Relaxed structures: Ga7AlTe2Se6

Hydrostatic pressure was applied to Ga7AlTe2Se6. The atoms and the lattice relaxed at each pressure.

Ga7AlTe2Se6 (P3m1), relaxed in rev-vdW-DF2 (VASP):
{"group": "P3m1", "cell": {"a": 3.871, "c": 32.477}, "sites": [["Al", "1a", 0, 0, 0.0371], ["Ga", "1a", 0, 0, 0.4723], ["Ga", "1a", 0, 0, 0.5476], ["Ga", "1a", 0, 0, 0.9602], ["Ga", "1b", "1/3", "2/3", 0.2049], ["Ga", "1b", "1/3", "2/3", 0.2802], ["Ga", "1c", "2/3", "1/3", 0.7152], ["Ga", "1c", "2/3", "1/3", 0.7908], ["Se", "1a", 0, 0, 0.1696], ["Se", "1a", 0, 0, 0.6799], ["Se", "1a", 0, 0, 0.826], ["Se", "1b", "1/3", "2/3", 0.5828], ["Se", "1c", "2/3", "1/3", 0.0712], ["Se", "1c", "2/3", "1/3", 0.9246], ["Te", "1a", 0, 0, 0.3228], ["Te", "1b", "1/3", "2/3", 0.4296]]}

Ga7AlTe2Se6 (P3m1), at 2 GPa, relaxed in HSE06+D3 (VASP):
{"group": "P3m1", "cell": {"a": 3.794, "c": 31.616}, "sites": [["Al", "1a", 0, 0, 0.0379], ["Ga", "1a", 0, 0, 0.4717], ["Ga", "1a", 0, 0, 0.5482], ["Ga", "1a", 0, 0, 0.9596], ["Ga", "1b", "1/3", "2/3", 0.2042], ["Ga", "1b", "1/3", "2/3", 0.2807], ["Ga", "1c", "2/3", "1/3", 0.7146], ["Ga", "1c", "2/3", "1/3", 0.7914], ["Se", "1a", 0, 0, 0.1687], ["Se", "1a", 0, 0, 0.6791], ["Se", "1a", 0, 0, 0.8268], ["Se", "1b", "1/3", "2/3", 0.5837], ["Se", "1c", "2/3", "1/3", 0.0723], ["Se", "1c", "2/3", "1/3", 0.9238], ["Te", "1a", 0, 0, 0.3241], ["Te", "1b", "1/3", "2/3", 0.4282]]}

Ga7AlTe2Se6 (P3m1), at 2 GPa, relaxed in rev-vdW-DF2 (VASP):
{"group": "P3m1", "cell": {"a": 3.822, "c": 31.375}, "sites": [["Al", "1a", 0, 0, 0.0382], ["Ga", "1a", 0, 0, 0.4718], ["Ga", "1a", 0, 0, 0.5489], ["Ga", "1a", 0, 0, 0.9594], ["Ga", "1b", "1/3", "2/3", 0.2035], ["Ga", "1b", "1/3", "2/3", 0.2806], ["Ga", "1c", "2/3", "1/3", 0.7142], ["Ga", "1c", "2/3", "1/3", 0.7917], ["Se", "1a", 0, 0, 0.1668], ["Se", "1a", 0, 0, 0.6776], ["Se", "1a", 0, 0, 0.8283], ["Se", "1b", "1/3", "2/3", 0.5855], ["Se", "1c", "2/3", "1/3", 0.0737], ["Se", "1c", "2/3", "1/3", 0.9223], ["Te", "1a", 0, 0, 0.3251], ["Te", "1b", "1/3", "2/3", 0.4272]]}

Ga7AlTe2Se6 (P3m1), at 2 GPa, relaxed in r2SCAN+D3(BJ) (VASP):
{"group": "P3m1", "cell": {"a": 3.794, "c": 31.43}, "sites": [["Al", "1a", 0, 0, 0.0379], ["Ga", "1a", 0, 0, 0.4721], ["Ga", "1a", 0, 0, 0.5485], ["Ga", "1a", 0, 0, 0.9596], ["Ga", "1b", "1/3", "2/3", 0.204], ["Ga", "1b", "1/3", "2/3", 0.2803], ["Ga", "1c", "2/3", "1/3", 0.7146], ["Ga", "1c", "2/3", "1/3", 0.7914], ["Se", "1a", 0, 0, 0.1682], ["Se", "1a", 0, 0, 0.6789], ["Se", "1a", 0, 0, 0.8271], ["Se", "1b", "1/3", "2/3", 0.5842], ["Se", "1c", "2/3", "1/3", 0.0725], ["Se", "1c", "2/3", "1/3", 0.9234], ["Te", "1a", 0, 0, 0.3239], ["Te", "1b", "1/3", "2/3", 0.4285]]}

Ga7AlTe2Se6 (P3m1), at 4 GPa, relaxed in HSE06+D3 (VASP):
{"group": "P3m1", "cell": {"a": 3.756, "c": 30.884}, "sites": [["Al", "1a", 0, 0, 0.0386], ["Ga", "1a", 0, 0, 0.4712], ["Ga", "1a", 0, 0, 0.549], ["Ga", "1a", 0, 0, 0.9591], ["Ga", "1b", "1/3", "2/3", 0.2033], ["Ga", "1b", "1/3", "2/3", 0.281], ["Ga", "1c", "2/3", "1/3", 0.714], ["Ga", "1c", "2/3", "1/3", 0.7921], ["Se", "1a", 0, 0, 0.1668], ["Se", "1a", 0, 0, 0.6775], ["Se", "1a", 0, 0, 0.8285], ["Se", "1b", "1/3", "2/3", 0.5854], ["Se", "1c", "2/3", "1/3", 0.074], ["Se", "1c", "2/3", "1/3", 0.9223], ["Te", "1a", 0, 0, 0.3257], ["Te", "1b", "1/3", "2/3", 0.4265]]}

Ga7AlTe2Se6 (P3m1), at 4 GPa, relaxed in rev-vdW-DF2 (VASP):
{"group": "P3m1", "cell": {"a": 3.78, "c": 30.767}, "sites": [["Al", "1a", 0, 0, 0.0387], ["Ga", "1a", 0, 0, 0.4714], ["Ga", "1a", 0, 0, 0.5494], ["Ga", "1a", 0, 0, 0.959], ["Ga", "1b", "1/3", "2/3", 0.2029], ["Ga", "1b", "1/3", "2/3", 0.2808], ["Ga", "1c", "2/3", "1/3", 0.7139], ["Ga", "1c", "2/3", "1/3", 0.7922], ["Se", "1a", 0, 0, 0.1654], ["Se", "1a", 0, 0, 0.6764], ["Se", "1a", 0, 0, 0.8297], ["Se", "1b", "1/3", "2/3", 0.5869], ["Se", "1c", "2/3", "1/3", 0.0751], ["Se", "1c", "2/3", "1/3", 0.9211], ["Te", "1a", 0, 0, 0.3264], ["Te", "1b", "1/3", "2/3", 0.4257]]}

Ga7AlTe2Se6 (P3m1), at 4 GPa, relaxed in r2SCAN+D3(BJ) (VASP):
{"group": "P3m1", "cell": {"a": 3.757, "c": 30.795}, "sites": [["Al", "1a", 0, 0, 0.0385], ["Ga", "1a", 0, 0, 0.4717], ["Ga", "1a", 0, 0, 0.5491], ["Ga", "1a", 0, 0, 0.9592], ["Ga", "1b", "1/3", "2/3", 0.2032], ["Ga", "1b", "1/3", "2/3", 0.2805], ["Ga", "1c", "2/3", "1/3", 0.7142], ["Ga", "1c", "2/3", "1/3", 0.792], ["Se", "1a", 0, 0, 0.1666], ["Se", "1a", 0, 0, 0.6776], ["Se", "1a", 0, 0, 0.8285], ["Se", "1b", "1/3", "2/3", 0.5857], ["Se", "1c", "2/3", "1/3", 0.0739], ["Se", "1c", "2/3", "1/3", 0.9222], ["Te", "1a", 0, 0, 0.3251], ["Te", "1b", "1/3", "2/3", 0.427]]}

Ga7AlTe2Se6 (P3m1), at 6 GPa, relaxed in HSE06+D3 (VASP):
{"group": "P3m1", "cell": {"a": 3.721, "c": 30.402}, "sites": [["Al", "1a", 0, 0, 0.0389], ["Ga", "1a", 0, 0, 0.471], ["Ga", "1a", 0, 0, 0.5495], ["Ga", "1a", 0, 0, 0.9587], ["Ga", "1b", "1/3", "2/3", 0.2028], ["Ga", "1b", "1/3", "2/3", 0.2812], ["Ga", "1c", "2/3", "1/3", 0.7137], ["Ga", "1c", "2/3", "1/3", 0.7925], ["Se", "1a", 0, 0, 0.1656], ["Se", "1a", 0, 0, 0.6765], ["Se", "1a", 0, 0, 0.8297], ["Se", "1b", "1/3", "2/3", 0.5867], ["Se", "1c", "2/3", "1/3", 0.0751], ["Se", "1c", "2/3", "1/3", 0.9212], ["Te", "1a", 0, 0, 0.3268], ["Te", "1b", "1/3", "2/3", 0.4254]]}

Ga7AlTe2Se6 (P3m1), at 6 GPa, relaxed in rev-vdW-DF2 (VASP):
{"group": "P3m1", "cell": {"a": 3.742, "c": 30.346}, "sites": [["Al", "1a", 0, 0, 0.039], ["Ga", "1a", 0, 0, 0.4713], ["Ga", "1a", 0, 0, 0.5498], ["Ga", "1a", 0, 0, 0.9587], ["Ga", "1b", "1/3", "2/3", 0.2025], ["Ga", "1b", "1/3", "2/3", 0.2809], ["Ga", "1c", "2/3", "1/3", 0.7136], ["Ga", "1c", "2/3", "1/3", 0.7924], ["Se", "1a", 0, 0, 0.1644], ["Se", "1a", 0, 0, 0.6754], ["Se", "1a", 0, 0, 0.8306], ["Se", "1b", "1/3", "2/3", 0.588], ["Se", "1c", "2/3", "1/3", 0.0761], ["Se", "1c", "2/3", "1/3", 0.9201], ["Te", "1a", 0, 0, 0.3274], ["Te", "1b", "1/3", "2/3", 0.4248]]}

Ga7AlTe2Se6 (P3m1), at 6 GPa, relaxed in r2SCAN+D3(BJ) (VASP):
{"group": "P3m1", "cell": {"a": 3.723, "c": 30.359}, "sites": [["Al", "1a", 0, 0, 0.0387], ["Ga", "1a", 0, 0, 0.4717], ["Ga", "1a", 0, 0, 0.5496], ["Ga", "1a", 0, 0, 0.9589], ["Ga", "1b", "1/3", "2/3", 0.2028], ["Ga", "1b", "1/3", "2/3", 0.2806], ["Ga", "1c", "2/3", "1/3", 0.7139], ["Ga", "1c", "2/3", "1/3", 0.7922], ["Se", "1a", 0, 0, 0.1656], ["Se", "1a", 0, 0, 0.6767], ["Se", "1a", 0, 0, 0.8294], ["Se", "1b", "1/3", "2/3", 0.5868], ["Se", "1c", "2/3", "1/3", 0.0748], ["Se", "1c", "2/3", "1/3", 0.9212], ["Te", "1a", 0, 0, 0.3261], ["Te", "1b", "1/3", "2/3", 0.4261]]}
